Relaxed structures: TiMoAl4

The outermost plane of Ti on both faces of a (001) film of TiMoAl4 was replaced by Ni, Cu or Nb. The film has 12 atoms in its cell. They relaxed, at the in-plane lattice that an earlier step gave it.

A (001) film of TiMoAl4, about 12 Å thick ({001} on the underlying tetragonal axes), spin-polarized, relaxed in PBEsol:
12
Lattice="3.9891 0 0 0 3.7805 0 0 0 23.193" pbc="T T F"
Al 1.995 0.945 6.437
Ti 0 2.835 6.743
Al 1.995 2.835 8.542
Al 0 0.945 8.561
Mo 0 2.835 10.368
Al 1.995 0.945 10.73
Al 0 0.945 12.463
Mo 1.995 2.835 12.825
Al 1.995 0.945 14.632
Al 0 2.835 14.651
Ti 1.995 2.835 16.45
Al 0 0.945 16.756

A (001) film of TiMoAl4, about 12 Å thick ({001} on the underlying tetragonal axes), with Ni for the outermost Ti, relaxed in PBEsol:
12
Lattice="3.9891 0 0 0 3.7805 0 0 0 23.3185" pbc="T T F"
Al 1.995 0.945 6.673
Ni 0 2.835 7.183
Al 0 0.945 8.615
Al 1.995 2.835 8.619
Mo 0 2.835 10.444
Al 1.995 0.945 10.77
Al 0 0.945 12.549
Mo 1.995 2.835 12.874
Al 1.995 0.945 14.703
Al 0 2.835 14.7
Ni 1.995 2.835 16.136
Al 0 0.945 16.645

A (001) film of TiMoAl4, about 12 Å thick ({001} on the underlying tetragonal axes), with Cu for the outermost Ti, relaxed in PBEsol:
12
Lattice="3.9891 0 0 0 3.7805 0 0 0 23.3185" pbc="T T F"
Al 1.995 0.945 6.498
Cu 0 2.835 6.797
Al 0 0.945 8.557
Al 1.995 2.835 8.563
Mo 0 2.835 10.473
Al 1.995 0.945 10.756
Al 0 0.945 12.562
Mo 1.995 2.835 12.846
Al 1.995 0.945 14.762
Al 0 2.835 14.756
Cu 1.995 2.835 16.521
Al 0 0.945 16.821

A (001) film of TiMoAl4, about 12 Å thick ({001} on the underlying tetragonal axes), with Nb for the outermost Ti, relaxed in PBEsol:
12
Lattice="3.9891 0 0 0 3.7805 0 0 0 23.3185" pbc="T T F"
Al 1.995 0.945 6.452
Nb 0 2.835 6.815
Al 0 0.945 8.644
Al 1.995 2.835 8.632
Mo 0 2.835 10.441
Al 1.995 0.945 10.789
Al 0 0.945 12.529
Mo 1.995 2.835 12.878
Al 1.995 0.945 14.675
Al 0 2.835 14.686
Nb 1.995 2.835 16.504
Al 0 0.945 16.866
